Computed properties of Ta2NbMo2S10 (Cm)

The starting structure is that of MoS2 (R3m), with 2/5 of the Mo replaced by Ta and 1/5 of the Mo replaced by Nb in one ordered arrangement.

Method
We optimised the atoms and lattice with plane-wave r2SCAN+D3(BJ) in our DFT code, keeping the symmetry. For comparison we relaxed it with rVV10 (our DFT code).

Computing times, on virtual CPUs of a shared AMD EPYC server
Method | k-points | One run
r2SCAN+D3(BJ) (our DFT code) | 10×10×10 | 3.5 min on 8 CPUs
r2SCAN+D3(BJ) (VASP) | 10×10×10 | not given
rVV10 (our DFT code) | 10×10×10 | 1.8 min on 8 CPUs
r2SCAN (our DFT code) | 10×10×10 | 2.8 min on 4 CPUs
One run is the wall time to compute the 15-atom cell from scratch, at fixed geometry with those k-points, plus any analysis of its bands, orbitals and charges, which differs between methods.

The formation energy's elemental references include the S8 molecule. The density of states is a broadened average over interpolated bands, and can be 20% or more from the value at the Fermi level itself.

Structure
The crystal is monoclinic (Cm). Its primitive cell in fractional coordinates:
a, b, c = 3.27, 6.345, 14.255 Å; α, β, γ = 79.79°, 96.59°, 104.93°
S 0.1838 0.2508 0.1169
S 0.9483 0.7472 0.1494
S 0.7823 0.2538 0.3109
S 0.5433 0.7418 0.3448
S 0.3847 0.2565 0.5128
S 0.1442 0.7403 0.548
S 0.9854 0.2527 0.7182
S 0.7508 0.749 0.7525
S 0.591 0.2592 0.9228
S 0.35 0.7431 0.9569
Nb 0.7976 0.9985 0.5967
Mo 0.0016 0.0004 0.0028
Mo 0.5975 0.9983 0.1967
Ta 0.1957 0.9971 0.3944
Ta 0.4057 0.0012 0.8102

Properties
Property | Method and value
Formation energy (eV/atom) | r2SCAN+D3(BJ) gives −1.197, rVV10 gives −1.084
Volume per atom (Å³) | r2SCAN+D3(BJ) gives 18.70, rVV10 gives 19.33
Density of states within 0.4 eV of E_F (states/eV per atom) | r2SCAN+D3(BJ) gives 0.38, rVV10 gives 0.45

It has no band gap in r2SCAN+D3(BJ), and the states at the Fermi level are mainly Ta d, Nb d and S p.